Relaxed structures: Ge3Si3N8

Biaxial strain was applied to Ge3Si3N8 in the (0001) plane. Positive strain is tensile. Indices refer to the conventional cell of the ordered crystal (R3). On the cubic axes of the simpler crystal in which Si and Ge aren't told apart, (0001) is of the type {111}. The atoms and the rest of the lattice relaxed, so that the only stress is the imposed one.

Ge3Si3N8 (R3), -1.2% biaxial strain in the (0001) plane, relaxed in PBEsol (GPAW):
{"group": "R3", "cell": {"a": 9.296, "c": 5.814}, "sites": [["Ge", "9b", 0.0477, 0.8346, 0.5831], ["N", "3a", 0, 0, 0.0543], ["N", "3a", 0, 0, 0.5529], ["N", "9b", 0.0154, 0.4741, 0.4933], ["N", "9b", 0.0209, 0.5355, 0.9702], ["Si", "9b", 0.0415, 0.2075, 0.0844]]}

Ge3Si3N8 (R3), -2.4% biaxial strain in the (0001) plane, relaxed in PBEsol (GPAW):
{"group": "R3", "cell": {"a": 9.183, "c": 5.853}, "sites": [["Ge", "9b", 0.0504, 0.8357, 0.5829], ["N", "3a", 0, 0, 0.0511], ["N", "3a", 0, 0, 0.5477], ["N", "9b", 0.0147, 0.4743, 0.495], ["N", "9b", 0.0194, 0.5342, 0.971], ["Si", "9b", 0.043, 0.2084, 0.0849]]}

Ge3Si3N8 (R3), -3.6% biaxial strain in the (0001) plane, relaxed in PBEsol (GPAW):
{"group": "R3", "cell": {"a": 9.07, "c": 5.895}, "sites": [["Ge", "9b", 0.0536, 0.837, 0.5827], ["N", "3a", 0, 0, 0.0476], ["N", "3a", 0, 0, 0.5417], ["N", "9b", 0.014, 0.4744, 0.4968], ["N", "9b", 0.0177, 0.533, 0.9718], ["Si", "9b", 0.0449, 0.2095, 0.0856]]}

Ge3Si3N8 (R3), -3.6% biaxial strain in the (0001) plane, other dimensions held, relaxed in PBEsol (GPAW):
{"group": "R3", "cell": {"a": 9.07, "c": 5.777}, "sites": [["Ge", "9b", 0.0514, 0.8363, 0.5833], ["N", "3a", 0, 0, 0.0436], ["N", "3a", 0, 0, 0.5375], ["N", "9b", 0.0122, 0.4765, 0.4978], ["N", "9b", 0.0161, 0.5289, 0.9733], ["Si", "9b", 0.0434, 0.2084, 0.0853]]}
